Mg2DyCr3S8 (R-3m)

The starting structure is Materials Project mp-1246786.

Method
VASP relaxed the atoms and the lattice in PBE, with PBE PAW potentials (Mg, S, Cr_pv, Dy_3), a 520 eV cutoff, Gaussian smearing of 0.05 eV and 4×4×4 k-points along the computed cell's own vectors. The spins are collinear and spin–orbit coupling is left out, so no moment has an orbital part. An atom's moment is the part within a sphere round it, so the atoms' moments needn't add up to the cell's. In a test, such moments on V to Ni lay typically 0.2 to 0.4 μB from measured ordered moments. In a test, a search of spin orders like the one below ended with antiparallel spins for three in four known antiferromagnets, and with parallel ones for seven in eight ferromagnets.

Computing times, on virtual CPUs of a shared Intel Xeon server
Method | k-points | Work | Runs | Total CPU time
PBE (VASP) | 4×4×4 | 1 cell of 28 atoms, relaxed | 7 | 3.9 h
A total includes any relaxation, mostly from another method's geometry, and further runs for band edges, spin states, other properties or references, whose cells and meshes can differ.

The 4f electrons of Dy are frozen in the core, as in Dy³⁺, so no computed moment includes theirs. By Hund's rules the free ion has 10 μB, from spin and orbit together, and a crystal's field can lower that. The PBE formation energy is against the pure elements, each relaxed by the same method. It includes the fitted corrections of Wang et al. (2021) that the Materials Project uses: −0.503 eV for each S. In a test on known compounds, such values lay typically 0.05 eV per atom from measured enthalpies, and over 0.18 in one case of ten. It doesn't show whether the crystal is stable against other compounds.

Results
Net spin moment of the 28-atom cell, without the 4f electrons of Dy: PBE gives 0.00 μB
Formation energy: PBE gives −1.400 eV/atom
Volume: PBE gives 20.30 Å³ per atom

In PBE the state given has antiparallel spins that cancel, and a gap at the computed k-points. Its spins started with sizes of 4 μB on Cr. The cell was doubled to hold this order. The crystal was first relaxed from a start with parallel spins, and two other patterns of signs were then tried at that geometry. The lower lay 5 meV per atom of Cr below the first state, so it was relaxed in its turn and is the one given. The first had parallel spins, with a net moment of 18.00 μB for this cell. So small a difference leaves the true order open. The relaxation kept the symmetry of the atoms and their starting spins. Any distortions of under 0.02 Å were then averaged out.

Structure
The crystal is trigonal (R-3m). Its 28-atom cell in JSON:
{"lattice_angstrom": [[-7.3488, 0.0, 0.0], [-3.6744, 6.3643, 0.0], [0.0, -4.2428, -12.1532]], "species": ["Mg", "Mg", "Mg", "Mg", "S", "S", "S", "S", "S", "S", "S", "S", "S", "S", "S", "S", "S", "S", "S", "S", "Cr", "Cr", "Cr", "Cr", "Cr", "Cr", "Dy", "Dy"], "fractional": [[0.438, 0.124, 0.686], [0.062, 0.876, 0.814], [0.938, 0.124, 0.186], [0.562, 0.876, 0.314], [0.3684, 0.2632, 0.8948], [0.36, 0.28, 0.3951], [0.36, 0.7551, 0.3951], [0.8849, 0.7551, 0.3951], [0.14, 0.2449, 0.1049], [0.6151, 0.2449, 0.1049], [0.1316, 0.7368, 0.6052], [0.14, 0.72, 0.1049], [0.8684, 0.2632, 0.3948], [0.86, 0.28, 0.8951], [0.86, 0.7551, 0.8951], [0.3849, 0.7551, 0.8951], [0.64, 0.2449, 0.6049], [0.1151, 0.2449, 0.6049], [0.6316, 0.7368, 0.1052], [0.64, 0.72, 0.6049], [0.0, 0.0, 0.5], [0.5, 0.5, 0.5], [0.0, 0.5, 0.5], [0.5, 0.0, 0.0], [0.0, 0.5, 0.0], [0.5, 0.5, 0.0], [0.25, 0.5, 0.25], [0.75, 0.5, 0.75]]}

Spin moments in μB, without the 4f electrons of Dy, in the same order of atoms:
PBE: 0.00 0.00 0.00 0.00 0.08 −0.04 −0.04 −0.04 0.04 0.04 −0.08 0.04 −0.08 0.04 0.04 0.04 −0.04 −0.04 0.08 −0.04 2.89 2.89 2.89 −2.89 −2.89 −2.89 0.00 0.00